Relaxed structures: Cs2SnGeI6

In Cs2SnGeI6, every I atom was replaced by Cl or Br. Each began in the structure of Cs2SnGeI6, and the atoms and the lattice relaxed within its symmetry.

Cs2SnGeBr6 (P4/mmm), unstable to distortion according to a learned potential, relaxed in PBEsol (VASP):
{"group": "P4/mmm", "cell": {"a": 5.642, "c": 11.236}, "sites": [["Br", "2e", 0, 0.5, 0.5], ["Br", "2f", 0, 0.5, 0], ["Br", "2g", 0, 0, 0.2576], ["Cs", "2h", 0.5, 0.5, 0.2621], ["Ge", "1b", 0, 0, 0.5], ["Sn", "1a", 0, 0, 0]]}

Cs2SnGeBr6 (P4/mmm), held on the lattice of Cs2SnGeI6, relaxed in PBEsol (VASP):
{"group": "P4/mmm", "cell": {"a": 6.018, "c": 11.994}, "sites": [["Br", "2e", 0, 0.5, 0.5], ["Br", "2f", 0, 0.5, 0], ["Br", "2g", 0, 0, 0.2645], ["Cs", "2h", 0.5, 0.5, 0.2751], ["Ge", "1b", 0, 0, 0.5], ["Sn", "1a", 0, 0, 0]]}
